Relaxed structures: HfZrO4

A uniaxial stress strained HfZrO4 along [001]. Positive strain is tensile. The atoms and the rest of the lattice relaxed, so that the only stress is the imposed one.

HfZrO4 (P-4m2), +0.8% uniaxial strain along [001], relaxed in PBEsol (VASP):
{"group": "P-4m2", "cell": {"a": 3.566, "c": 5.195}, "sites": [["Hf", "1a", 0, 0, 0], ["O", "2g", 0, 0.5, 0.1979], ["O", "2g", 0, 0.5, 0.7022], ["Zr", "1c", 0.5, 0.5, 0.5]]}

HfZrO4 (P-4m2), +1.6% uniaxial strain along [001], relaxed in PBEsol (VASP):
{"group": "P-4m2", "cell": {"a": 3.563, "c": 5.236}, "sites": [["Hf", "1a", 0, 0, 0], ["O", "2g", 0, 0.5, 0.1955], ["O", "2g", 0, 0.5, 0.6999], ["Zr", "1c", 0.5, 0.5, 0.5]]}

HfZrO4 (P-4m2), +2.4% uniaxial strain along [001], relaxed in PBEsol (VASP):
{"group": "P-4m2", "cell": {"a": 3.56, "c": 5.278}, "sites": [["Hf", "1a", 0, 0, 0], ["O", "2g", 0, 0.5, 0.1933], ["O", "2g", 0, 0.5, 0.6977], ["Zr", "1c", 0.5, 0.5, 0.5]]}

HfZrO4 (P-4m2), +2.4% uniaxial strain along [001], other dimensions held, relaxed in PBEsol (VASP):
{"group": "P-4m2", "cell": {"a": 3.569, "c": 5.278}, "sites": [["Hf", "1a", 0, 0, 0], ["O", "2g", 0, 0.5, 0.1926], ["O", "2g", 0, 0.5, 0.697], ["Zr", "1c", 0.5, 0.5, 0.5]]}
